Relaxed structures: GeSi2O6

In GeSi2O6, every Ge atom was replaced by C, Ti or Sn. Each began in the structure of GeSi2O6, and the atoms and the lattice relaxed within its symmetry.

GeSi2O6 (C2), relaxed in rVV10 (VASP):
{"group": "C2", "cell": {"a": 8.639, "b": 4.886, "c": 5.524, "beta": 90.54}, "sites": [["Ge", "2a", 0, 0.4588, 0], ["O", "4c", 0.0582, 0.6681, 0.7554], ["O", "4c", 0.1501, 0.2449, 0.1088], ["O", "4c", 0.2114, 0.0859, 0.5652], ["Si", "4c", 0.2278, 0.7717, 0.6623]]}

CSi2O6 (C2), relaxed in r2SCAN (VASP):
{"group": "C2", "cell": {"a": 7.556, "b": 4.822, "c": 5.081, "beta": 91.04}, "sites": [["C", "2a", 0, 0.4779, 0], ["O", "4c", 0.0394, 0.644, 0.7859], ["O", "4c", 0.1434, 0.3097, 0.0627], ["O", "4c", 0.1874, 0.0446, 0.5222], ["Si", "4c", 0.2282, 0.7628, 0.6794]]}

CSi2O6 (C2), relaxed in rVV10 (VASP):
{"group": "C2", "cell": {"a": 7.589, "b": 4.835, "c": 5.115, "beta": 90.87}, "sites": [["C", "2a", 0, 0.4754, 0], ["O", "4c", 0.0368, 0.6427, 0.7834], ["O", "4c", 0.145, 0.3059, 0.0585], ["O", "4c", 0.1848, 0.0495, 0.5256], ["Si", "4c", 0.2277, 0.7642, 0.6796]]}

TiSi2O6 (C2), relaxed in rVV10 (VASP):
{"group": "C2", "cell": {"a": 9.294, "b": 4.889, "c": 5.627, "beta": 90.79}, "sites": [["O", "4c", 0.0827, 0.3304, 0.2254], ["O", "4c", 0.1376, 0.7592, 0.8579], ["O", "4c", 0.222, 0.9072, 0.4219], ["Si", "4c", 0.2357, 0.2278, 0.3405], ["Ti", "2a", 0, 0.5508, 0]]}

SnSi2O6 (C2), relaxed in rVV10 (VASP):
{"group": "C2", "cell": {"a": 9.153, "b": 4.829, "c": 5.701, "beta": 90.67}, "sites": [["O", "4c", 0.0641, 0.6875, 0.7412], ["O", "4c", 0.1552, 0.2099, 0.1312], ["O", "4c", 0.226, 0.1037, 0.583], ["Si", "4c", 0.2272, 0.7747, 0.6553], ["Sn", "2a", 0, 0.4482, 0]]}

SnSi2O6 (C2), held on the lattice of GeSi2O6, relaxed in r2SCAN (VASP):
{"group": "C2", "cell": {"a": 8.648, "b": 4.905, "c": 5.496, "beta": 90.6}, "sites": [["O", "4c", 0.0507, 0.6868, 0.7338], ["O", "4c", 0.163, 0.2153, 0.1212], ["O", "4c", 0.2204, 0.0975, 0.5797], ["Si", "4c", 0.221, 0.7766, 0.6514], ["Sn", "2a", 0, 0.4476, 0]]}

SnSi2O6 (C2), held on the lattice of GeSi2O6, relaxed in rVV10 (VASP):
{"group": "C2", "cell": {"a": 8.636, "b": 4.89, "c": 5.524, "beta": 90.55}, "sites": [["O", "4c", 0.0453, 0.6898, 0.7303], ["O", "4c", 0.1662, 0.2042, 0.1199], ["O", "4c", 0.2191, 0.1061, 0.5856], ["Si", "4c", 0.2188, 0.779, 0.6509], ["Sn", "2a", 0, 0.4418, 0]]}
